Relaxed structures: In3Ga2AlN6

One point defect at a time was put into In3Ga2AlN6: N vacancy (next to 2 Ga and 2 In); N vacancy (next to 1 Al, 1 Ga and 2 In). The perfect cell has 24 atoms. Its lattice was held, and the atoms relaxed.

In3Ga2AlN6 (P2), relaxed in r2SCAN (VASP):
{"group": "P2", "cell": {"a": 4.767, "b": 4.734, "c": 7.395, "beta": 108.8}, "sites": [["Al", "1a", 0, 0.9999, 0], ["Ga", "2e", 0.1641, 0.5001, 0.3283], ["In", "1c", 0.5, 0.4999, 0], ["In", "2e", 0.3322, 0, 0.6645], ["N", "1b", 0, 0.2905, 0.5], ["N", "1d", 0.5, 0.7095, 0.5], ["N", "2e", 0.1319, 0.7607, 0.8378], ["N", "2e", 0.294, 0.2392, 0.1623]]}

In3Ga2AlN6 (started in P2), relaxed in PBEsol (VASP) (doubtful: it relaxed to a cell whose proportions differ from the given one's by over 8%):
{"group": "C222", "cell": {"a": 4.752, "b": 13.986, "c": 4.727}, "sites": [["Al", "2a", 0, 0, 0], ["Ga", "4h", 0, 0.1644, 0.5], ["In", "2c", 0, 0.5, 0.5], ["In", "4g", 0, 0.3322, 0], ["N", "4k", 0.25, 0.25, 0.2903], ["N", "8l", 0.2134, 0.0815, 0.7598]]}

A neutral N vacancy (next to 2 Ga and 2 In) in In3Ga2AlN6 (P2), 24-atom cell, spin-polarized, relaxed in r2SCAN (VASP):
23
Lattice="4.7674 0 4.7341 -4.7674 0 4.7341 2.3837 -7.0008 0" pbc="T T T"
N 1.317 -5.935 1.097
N 1.034 -1.172 1.116
Ga 2.238 -4.772 2.352
Ga -0.012 -2.297 2.362
In -2.384 0 2.44
N 1.182 -3.503 3.352
N 3.373 -5.843 3.542
N 3.778 -1.158 3.542
N -1.359 -5.831 3.642
N -1.025 -1.17 3.642
Al 2.366 -6.973 4.717
In 4.75 -4.653 4.709
In 2.401 -2.347 4.709
In -0.085 -4.51 4.863
In -2.299 -2.491 4.863
N 1.066 -1.066 5.831
N 1.35 -5.829 5.85
N 3.576 -3.5 6.096
Ga 2.395 -4.704 7.096
Ga 0.146 -2.229 7.086
In -2.384 0 7.068
N 1.202 -3.498 8.086
Al 0.018 -0.028 9.451

A neutral N vacancy (next to 2 Ga and 2 In) in In3Ga2AlN6 (P2), 24-atom cell, spin-polarized, relaxed in PBEsol (VASP) (doubtful: it relaxed to a cell whose proportions differ from the given one's by over 8%):
23
Lattice="4.7518 0 4.7274 -4.7518 0 4.7274 2.3759 -6.993 0" pbc="T T T"
N 1.343 -5.902 1.107
N 1.05 -1.188 1.108
Ga -0.001 -2.299 2.349
Ga 2.254 -4.784 2.392
In -2.376 0 2.408
N 1.179 -3.506 3.344
N -1.366 -5.838 3.603
N 3.386 -5.841 3.561
N -1.01 -1.155 3.603
N 3.742 -1.152 3.561
Al 2.352 -6.965 4.713
In 4.75 -4.638 4.714
In 2.378 -2.355 4.714
Al -4.728 -0.028 4.713
In -0.119 -4.527 4.825
In -2.257 -2.466 4.825
N 1.326 -5.805 5.836
N 1.033 -1.091 5.834
N 3.564 -3.497 6.09
Ga 2.377 -4.694 7.077
Ga 0.122 -2.209 7.12
In -2.376 0 7.061
N 1.197 -3.487 8.072

A neutral N vacancy (next to 1 Al, 1 Ga and 2 In) in In3Ga2AlN6 (P2), 24-atom cell, relaxed in r2SCAN (VASP):
23
Lattice="4.7674 0 4.7341 -4.7674 0 4.7341 2.3837 -7.0008 0" pbc="T T T"
N 1.353 -5.863 1.131
N 1 -1.136 1.143
Ga 2.362 -4.703 2.367
Ga 0.011 -2.333 2.357
N 1.161 -3.547 3.402
N 3.383 -5.87 3.591
N -1.37 -5.841 3.625
N -1.056 -1.178 3.552
N 3.727 -1.089 3.569
Al 0.078 -0.138 4.559
Al 7.137 -6.995 4.738
In 4.747 -4.666 4.735
In 2.375 -2.333 4.703
In -2.375 -2.349 4.782
In 0.126 -4.788 4.889
N 0.974 -1.11 5.857
N -1.179 -3.524 6.119
N 3.552 -3.494 6.09
In 0.075 -6.895 6.975
In 4.739 -6.976 7.095
Ga -0.029 -2.285 7.103
Ga 2.437 -4.585 7.232
N 1.162 -3.455 8.132

A neutral N vacancy (next to 1 Al, 1 Ga and 2 In) in In3Ga2AlN6 (P2), 24-atom cell, relaxed in PBEsol (VASP) (doubtful: it relaxed to a cell whose proportions differ from the given one's by over 8%):
23
Lattice="4.7518 0 4.7274 -4.7518 0 4.7274 2.3759 -6.993 0" pbc="T T T"
N 1.347 -5.852 1.134
N 0.998 -1.141 1.146
Ga 2.356 -4.694 2.363
Ga 0.011 -2.33 2.359
N 1.156 -3.545 3.398
N -1.057 -1.177 3.546
N 3.377 -5.859 3.579
N -1.364 -5.831 3.614
N 3.712 -1.092 3.557
Al 0.069 -0.125 4.567
Al 7.113 -6.989 4.73
In 4.732 -4.66 4.728
In 2.364 -2.329 4.696
In -2.368 -2.348 4.774
In 0.124 -4.784 4.881
N 0.973 -1.114 5.857
N -1.175 -3.522 6.108
N 3.541 -3.487 6.078
In 0.072 -6.892 6.964
In 4.725 -6.969 7.083
Ga -0.029 -2.287 7.092
Ga 2.439 -4.574 7.222
N 1.159 -3.457 8.117
